Relaxed structures: Hf3N4

In Hf3N4, one Hf atom in 12 was replaced by Y or La. All runs used one cell of 28 atoms, in which the atoms and the lattice relaxed.

Hf3N4 (I-43d), relaxed in r2SCAN (our DFT code):
{"group": "I-43d", "cell": {"a": 6.706}, "sites": [["Hf", "12a", 0, 0.25, 0.375], ["N", "16c", 0.065, 0.065, 0.065]]}

Y substituting for Hf in Hf3N4 (I-43d), 1 in 12, relaxed in r2SCAN (our DFT code):
{"group": "P-4", "cell": {"a": 6.749, "c": 6.727}, "sites": [["Hf", "1b", 0, 0, 0.5], ["Hf", "2g", 0, 0.5, 0.248], ["Hf", "4h", 0.1217, 0.7489, 0.875], ["Hf", "4h", 0.249, 0.3718, 0.6246], ["N", "4h", 0.064, 0.8164, 0.191], ["N", "4h", 0.0645, 0.6868, 0.5599], ["N", "4h", 0.172, 0.4287, 0.9376], ["N", "4h", 0.3103, 0.4357, 0.3156], ["Y", "1c", 0.5, 0.5, 0]]}

Y substituting for Hf in Hf3N4 (I-43d), 1 in 12, relaxed in PBEsol (our DFT code):
{"group": "P-4", "cell": {"a": 6.694, "c": 6.677}, "sites": [["Hf", "1b", 0, 0, 0.5], ["Hf", "2g", 0, 0.5, 0.2488], ["Hf", "4h", 0.1234, 0.7498, 0.8749], ["Hf", "4h", 0.2489, 0.3728, 0.6252], ["N", "4h", 0.0681, 0.8199, 0.1948], ["N", "4h", 0.0682, 0.6827, 0.5565], ["N", "4h", 0.1694, 0.4257, 0.942], ["N", "4h", 0.3143, 0.4314, 0.3125], ["Y", "1c", 0.5, 0.5, 0]]}

Y substituting for Hf in Hf3N4 (I-43d), 1 in 12, relaxed in HSE06 (VASP):
{"group": "P-4", "cell": {"a": 6.701, "c": 6.678}, "sites": [["Hf", "1b", 0, 0, 0.5], ["Hf", "2g", 0, 0.5, 0.2483], ["Hf", "4h", 0.1224, 0.7493, 0.8749], ["Hf", "4h", 0.2488, 0.3721, 0.6248], ["N", "4h", 0.0656, 0.8176, 0.1924], ["N", "4h", 0.0658, 0.6854, 0.5587], ["N", "4h", 0.1707, 0.4277, 0.9392], ["N", "4h", 0.3116, 0.4341, 0.3147], ["Y", "1c", 0.5, 0.5, 0]]}

La substituting for Hf in Hf3N4 (I-43d), 1 in 12, relaxed in r2SCAN (our DFT code):
{"group": "P-4", "cell": {"a": 6.816, "c": 6.783}, "sites": [["Hf", "1b", 0, 0, 0.5], ["Hf", "2g", 0, 0.5, 0.2428], ["Hf", "4h", 0.1162, 0.7521, 0.8719], ["Hf", "4h", 0.2454, 0.3669, 0.6196], ["La", "1c", 0.5, 0.5, 0], ["N", "4h", 0.0628, 0.8163, 0.1889], ["N", "4h", 0.0636, 0.6911, 0.5607], ["N", "4h", 0.1625, 0.4292, 0.9319], ["N", "4h", 0.3033, 0.4402, 0.3207]]}

La substituting for Hf in Hf3N4 (I-43d), 1 in 12, relaxed in PBEsol (our DFT code):
{"group": "P-4", "cell": {"a": 6.745, "c": 6.728}, "sites": [["Hf", "1b", 0, 0, 0.5], ["Hf", "2g", 0, 0.5, 0.246], ["Hf", "4h", 0.1202, 0.7533, 0.8724], ["Hf", "4h", 0.2454, 0.3698, 0.6215], ["La", "1c", 0.5, 0.5, 0], ["N", "4h", 0.0679, 0.6851, 0.5569], ["N", "4h", 0.0681, 0.8204, 0.1943], ["N", "4h", 0.1594, 0.4251, 0.9386], ["N", "4h", 0.3091, 0.4335, 0.3174]]}

La substituting for Hf in Hf3N4 (I-43d), 1 in 12, relaxed in HSE06 (our DFT code):
{"group": "P-4", "cell": {"a": 6.795, "c": 6.769}, "sites": [["Hf", "1b", 0, 0, 0.5], ["Hf", "2g", 0, 0.5, 0.2436], ["Hf", "4h", 0.1176, 0.753, 0.8716], ["Hf", "4h", 0.2454, 0.3685, 0.6201], ["La", "1c", 0.5, 0.5, 0], ["N", "4h", 0.0649, 0.6892, 0.5596], ["N", "4h", 0.065, 0.8176, 0.1904], ["N", "4h", 0.1615, 0.4291, 0.9343], ["N", "4h", 0.3055, 0.4378, 0.3192]]}
